Crystal record: RbTlHgS2 (P2/c)

RbTlHgS2 was modelled from CsTlHgS2 (P2/c) by replacing Cs by Rb.

How was it computed?
We optimised the atoms and lattice with plane-wave r2SCAN, keeping the symmetry. For comparison we relaxed it with the hybrid HSE06 and PBEsol.

Computing times, on virtual CPUs of a shared AMD EPYC server
Method | k-points | One run
r2SCAN | 4×5×4 | 78 s on 1 CPU
PBEsol | 4×5×4 | 54 s on 1 CPU
r2SCAN+rVV10 | 4×5×4 | 45 s on 1 CPU
HSE06 | 2×3×2 | 74 s on 1 CPU
One run is the wall time to compute the 10-atom cell from scratch, at fixed geometry with those k-points, plus any analysis of its bands, orbitals and charges, which differs between methods. Semilocal runs correct the energies, forces and stresses of HSE06 for a coarse k-mesh, and a single run's time leaves them out.

A machine-learned potential finds that this structure, once disturbed, distorts and gains at least 6 meV per atom. Spin-orbit coupling is left out of the properties listed below, though the crystal holds Hg and Tl. The formation energy's elemental references include the S8 molecule. The HSE06 k-mesh is coarse, which can put its gap about 0.05 eV off.

Where are the atoms?
The crystal is monoclinic (P2/c). Its primitive cell in extended XYZ format, in Å:
10
Lattice="7.2846 0 0.0872 0 5.7359 0 -0.1888 0 8.154" pbc="T T T"
S 1.774 1.603 3.261
S 5.322 4.133 4.98
S 5.416 1.603 0.903
S 1.679 4.133 7.338
Rb -0.142 1.528 6.115
Rb -0.047 4.208 2.038
Hg 3.548 2.868 4.121
Hg 3.642 2.868 0.044
Tl 3.501 0.23 6.159
Tl 3.595 5.506 2.082

What does the calculation predict?
Property | r2SCAN | HSE06 | PBEsol
Band gap (eV) | 1.85 | 2.54 | 1.37
Formation energy (eV/atom) | −0.668 | −0.611 | −0.531
Volume per atom (Å³) | 34.08 | 39.26 | 32.66
Mean static permittivity | 9.5 | n/a | 11.3
Harmonic-mean electron mass (m_e) | 0.450 | 0.616 | 0.401

In r2SCAN the gap is direct; the valence edge is mainly S p.

What is known of its stability?
At 0 K, r2SCAN finds no imaginary vibration at the zone centre, though PBEsol finds a vibration that is very soft or unstable.